Relaxed structures: Ge9Si5

Biaxial strain was applied to Ge9Si5 in the (0001) plane. Positive strain is tensile. Indices refer to the conventional cell of the ordered crystal (R3m). On the cubic axes of the simpler crystal in which Si and Ge aren't told apart, (0001) is of the type {111}. The atoms and the rest of the lattice relaxed, so that the only stress is the imposed one.

Ge9Si5 (R3m), -1.6% biaxial strain in the (0001) plane, relaxed in PBEsol (Quantum ESPRESSO):
{"group": "R3m", "cell": {"a": 3.881, "c": 67.987}, "sites": [["Ge", "3a", 0, 0, 0.0009], ["Ge", "3a", 0, 0, 0.0369], ["Ge", "3a", 0, 0, 0.2855], ["Ge", "3a", 0, 0, 0.3215], ["Ge", "3a", 0, 0, 0.4646], ["Ge", "3a", 0, 0, 0.5701], ["Ge", "3a", 0, 0, 0.6061], ["Ge", "3a", 0, 0, 0.7508], ["Ge", "3a", 0, 0, 0.8563], ["Si", "3a", 0, 0, 0.1432], ["Si", "3a", 0, 0, 0.1777], ["Si", "3a", 0, 0, 0.4294], ["Si", "3a", 0, 0, 0.7155], ["Si", "3a", 0, 0, 0.8916]]}

Ge9Si5 (R3m), -0.8% biaxial strain in the (0001) plane, relaxed in PBEsol (Quantum ESPRESSO):
{"group": "R3m", "cell": {"a": 3.913, "c": 67.765}, "sites": [["Ge", "3a", 0, 0, 0.0008], ["Ge", "3a", 0, 0, 0.037], ["Ge", "3a", 0, 0, 0.2855], ["Ge", "3a", 0, 0, 0.3215], ["Ge", "3a", 0, 0, 0.4647], ["Ge", "3a", 0, 0, 0.57], ["Ge", "3a", 0, 0, 0.6062], ["Ge", "3a", 0, 0, 0.7509], ["Ge", "3a", 0, 0, 0.8562], ["Si", "3a", 0, 0, 0.1432], ["Si", "3a", 0, 0, 0.1777], ["Si", "3a", 0, 0, 0.4293], ["Si", "3a", 0, 0, 0.7154], ["Si", "3a", 0, 0, 0.8916]]}

Ge9Si5 (R3m), +0.8% biaxial strain in the (0001) plane, relaxed in PBEsol (Quantum ESPRESSO):
{"group": "R3m", "cell": {"a": 3.976, "c": 67.344}, "sites": [["Ge", "3a", 0, 0, 0.0007], ["Ge", "3a", 0, 0, 0.0372], ["Ge", "3a", 0, 0, 0.2853], ["Ge", "3a", 0, 0, 0.3217], ["Ge", "3a", 0, 0, 0.4649], ["Ge", "3a", 0, 0, 0.5698], ["Ge", "3a", 0, 0, 0.6063], ["Ge", "3a", 0, 0, 0.751], ["Ge", "3a", 0, 0, 0.856], ["Si", "3a", 0, 0, 0.143], ["Si", "3a", 0, 0, 0.1778], ["Si", "3a", 0, 0, 0.4292], ["Si", "3a", 0, 0, 0.7153], ["Si", "3a", 0, 0, 0.8917]]}

Ge9Si5 (R3m), +1.6% biaxial strain in the (0001) plane, relaxed in PBEsol (Quantum ESPRESSO):
{"group": "R3m", "cell": {"a": 4.007, "c": 67.146}, "sites": [["Ge", "3a", 0, 0, 0.0006], ["Ge", "3a", 0, 0, 0.0373], ["Ge", "3a", 0, 0, 0.2852], ["Ge", "3a", 0, 0, 0.3218], ["Ge", "3a", 0, 0, 0.4649], ["Ge", "3a", 0, 0, 0.5697], ["Ge", "3a", 0, 0, 0.6064], ["Ge", "3a", 0, 0, 0.7511], ["Ge", "3a", 0, 0, 0.8559], ["Si", "3a", 0, 0, 0.143], ["Si", "3a", 0, 0, 0.1779], ["Si", "3a", 0, 0, 0.4292], ["Si", "3a", 0, 0, 0.7153], ["Si", "3a", 0, 0, 0.8917]]}

Ge9Si5 (R3m), +1.6% biaxial strain in the (0001) plane, other dimensions held, relaxed in PBEsol (Quantum ESPRESSO):
{"group": "R3m", "cell": {"a": 4.007, "c": 67.55}, "sites": [["Ge", "3a", 0, 0, 0.0006], ["Ge", "3a", 0, 0, 0.0372], ["Ge", "3a", 0, 0, 0.2853], ["Ge", "3a", 0, 0, 0.3217], ["Ge", "3a", 0, 0, 0.4649], ["Ge", "3a", 0, 0, 0.5698], ["Ge", "3a", 0, 0, 0.6063], ["Ge", "3a", 0, 0, 0.7511], ["Ge", "3a", 0, 0, 0.856], ["Si", "3a", 0, 0, 0.143], ["Si", "3a", 0, 0, 0.1778], ["Si", "3a", 0, 0, 0.4292], ["Si", "3a", 0, 0, 0.7153], ["Si", "3a", 0, 0, 0.8917]]}
